Relaxed structures: GeBiGaTe4

Sheets with different numbers of (100) layers were taken from layered GeBiGaTe4, stacked as in the bulk. Indices refer to the conventional cell of the ordered crystal (C2/m). On the hexagonal axes of the simpler crystal in which Ga and Bi aren't told apart, (100) is of the type {0001}. Each sheet stands free in vacuum, and its atoms and in-plane lattice relaxed.

GeBiGaTe4 (C2/m), relaxed in rVV10 (our DFT code):
{"group": "C2/m", "cell": {"a": 27.541, "b": 4.328, "c": 7.459, "beta": 96.6}, "sites": [["Bi", "4i", 0.1373, 0, 0.7082], ["Ga", "4i", 0.142, 0.5, 0.1995], ["Ge", "2a", 0, 0, 0], ["Ge", "2d", 0, 0.5, 0.5], ["Te", "4i", 0.0622, 0, 0.3492], ["Te", "4i", 0.0638, 0.5, 0.8711], ["Te", "4i", 0.1969, 0, 0.0851], ["Te", "4i", 0.1974, 0.5, 0.5441]]}

A sheet of GeBiGaTe4 (C2/m), 1 layer, unstable to distortion according to a learned potential, relaxed in r2SCAN+rVV10 (our DFT code):
14
Lattice="7.3328 0 0 0 4.1415 0 0 0 23.7986" pbc="T T F"
Te 3.614 2.071 6.433
Te 7.008 0 6.73
Ga 5.785 2.071 8.059
Bi 2.299 0 8.186
Te 4.923 0 10.138
Te 1.185 2.071 10.282
Ge 0 0 11.899
Ge 3.666 2.071 11.899
Te 6.148 2.071 13.517
Te 2.409 0 13.661
Bi 5.034 0 15.613
Ga 1.548 2.071 15.739
Te 0.325 0 17.069
Te 3.719 2.071 17.366

A sheet of GeBiGaTe4 (C2/m), 1 layer, unstable to distortion according to a learned potential, relaxed in rVV10 (our DFT code):
14
Lattice="7.477 0 0 0 4.2398 0 0 0 23.7986" pbc="T T F"
Te 3.65 2.12 6.305
Te 7.146 0 6.584
Ga 5.888 2.12 7.932
Bi 2.329 0 8.098
Te 5.011 0 10.087
Te 1.214 2.12 10.234
Ge 0 0 11.899
Ge 3.738 2.12 11.899
Te 6.263 2.12 13.564
Te 2.466 0 13.711
Bi 5.148 0 15.701
Ga 1.589 2.12 15.866
Te 0.331 0 17.215
Te 3.827 2.12 17.494

A sheet of GeBiGaTe4 (C2/m), 1 layer, unstable to distortion according to a learned potential, relaxed in vdW-DF2 (VASP):
14
Lattice="7.77 0 0 0 4.3862 0 0 0 23.7986" pbc="T T F"
Te 3.665 2.193 6.157
Te 7.401 0 6.434
Ga 6.011 2.193 7.691
Bi 2.352 0 8.017
Te 5.179 0 10.013
Te 1.298 2.193 10.212
Ge 0 0 11.899
Ge 3.885 2.193 11.899
Te 6.472 2.193 13.586
Te 2.591 0 13.786
Bi 5.418 0 15.782
Ga 1.759 2.193 16.107
Te 0.369 0 17.364
Te 4.105 2.193 17.642

A sheet of GeBiGaTe4 (C2/m), 2 layers, relaxed in r2SCAN+rVV10 (our DFT code):
28
Lattice="7.2939 0 0 0 4.1881 0 0 0 37.4753" pbc="T T F"
Te 3.942 2.094 5.924
Te 0.082 0 6.197
Bi 2.654 0 7.648
Ga 6.084 2.094 7.589
Te 5.447 0 9.501
Te 1.62 2.094 9.904
Ge 3.957 2.094 11.375
Ge 0.374 0 11.478
Te 2.925 0 12.944
Te 6.897 2.094 13.619
Bi 4.966 0 15.207
Ga 0.929 2.094 15.94
Te 3.435 2.094 16.792
Te 7.279 0 17.308
Te 5.765 2.094 20.167
Te 2.315 0 20.684
Ga 4.822 0 21.535
Bi 0.785 2.094 22.269
Te 6.147 0 23.857
Te 2.826 2.094 24.532
Ge 5.377 2.094 25.997
Ge 1.794 0 26.1
Te 4.131 0 27.571
Te 0.304 2.094 27.975
Bi 3.096 2.094 29.827
Ga 6.961 0 29.886
Te 5.669 2.094 31.278
Te 1.809 0 31.551

A sheet of GeBiGaTe4 (C2/m), 2 layers, relaxed in rVV10 (our DFT code):
28
Lattice="7.462 0 0 0 4.2849 0 0 0 37.4753" pbc="T T F"
Te 3.989 2.142 5.87
Te 0.056 0 6.134
Bi 2.664 0 7.618
Ga 6.192 2.142 7.551
Te 5.539 0 9.526
Te 1.637 2.142 9.904
Ge 4.011 2.142 11.444
Ge 0.318 0 11.492
Te 2.953 0 13.043
Te 6.994 2.142 13.656
Bi 5.053 0 15.308
Ga 0.956 2.142 16.007
Te 3.509 2.142 16.921
Te 0.002 0 17.41
Te 5.881 2.142 20.065
Te 2.374 0 20.554
Ga 4.927 0 21.468
Bi 0.83 2.142 22.167
Te 6.351 0 23.82
Te 2.93 2.142 24.432
Ge 1.873 0 26.031
Ge 5.565 2.142 25.984
Te 4.246 0 27.571
Te 0.344 2.142 27.949
Ga 7.154 0 29.924
Bi 3.219 2.142 29.857
Te 5.827 2.142 31.342
Te 1.895 0 31.605

A sheet of GeBiGaTe4 (C2/m), 2 layers, relaxed in vdW-DF2 (VASP):
28
Lattice="7.7534 0 0 0 4.4085 0 0 0 37.4753" pbc="T T F"
Te 4.188 2.204 5.386
Te 0.161 0 5.575
Bi 2.78 0 7.096
Ga 6.497 2.204 7.059
Te 5.888 0 9.075
Te 1.81 2.204 9.542
Ge 0.374 0 11.08
Ge 4.216 2.204 11.126
Te 3.201 0 12.744
Te 7.364 2.204 13.466
Bi 5.312 0 15.096
Ga 1.027 2.204 15.893
Te 3.692 2.204 16.693
Te 0.035 0 17.289
Te 6.078 2.204 20.186
Te 2.421 0 20.783
Ga 5.086 0 21.582
Bi 0.801 2.204 22.38
Te 6.503 0 24.01
Te 2.912 2.204 24.731
Ge 1.897 0 26.349
Ge 5.739 2.204 26.395
Te 4.303 0 27.933
Te 0.225 2.204 28.401
Ga 7.369 0 30.416
Bi 3.333 2.204 30.379
Te 5.952 2.204 31.9
Te 1.925 0 32.089
